Relaxed structures: AgGaTe2

In AgGaTe2, one Ag atom in 8 was replaced by Cr or Se. All runs used one cell of 32 atoms, in which the atoms and the lattice relaxed.

Cr substituting for Ag in AgGaTe2 (I-42d), 1 in 8, spin-polarized, relaxed in r2SCAN (VASP):
{"group": "I-4", "cell": {"a": 8.993, "c": 24.262}, "sites": [["Ag", "2a", 0, 0, 0], ["Ag", "2c", 0, 0.5, 0.25], ["Ag", "2d", 0, 0.5, 0.75], ["Ag", "8g", 0.249, 0.2496, 0.6246], ["Cr", "2b", 0, 0, 0.5], ["Ga", "4e", 0, 0, 0.2495], ["Ga", "4f", 0, 0.5, 0.5005], ["Ga", "8g", 0.2493, 0.2495, 0.3748], ["Te", "8g", 0.0087, 0.7588, 0.1872], ["Te", "8g", 0.0091, 0.7597, 0.6878], ["Te", "8g", 0.0094, 0.2571, 0.4384], ["Te", "8g", 0.0099, 0.2591, 0.9373]]}

Cr substituting for Ag in AgGaTe2 (I-42d), 1 in 8, spin-polarized, relaxed in PBEsol (GPAW):
{"group": "I-4", "cell": {"a": 8.859, "c": 24.283}, "sites": [["Ag", "2a", 0, 0, 0], ["Ag", "2c", 0, 0.5, 0.25], ["Ag", "2d", 0, 0.5, 0.75], ["Ag", "8g", 0.2486, 0.2489, 0.6246], ["Cr", "2b", 0, 0, 0.5], ["Ga", "4e", 0, 0, 0.2493], ["Ga", "4f", 0, 0.5, 0.5008], ["Ga", "8g", 0.2494, 0.7505, 0.6252], ["Te", "8g", 0.0054, 0.7554, 0.187], ["Te", "8g", 0.006, 0.7567, 0.6878], ["Te", "8g", 0.0064, 0.2534, 0.4387], ["Te", "8g", 0.0066, 0.2559, 0.9372]]}
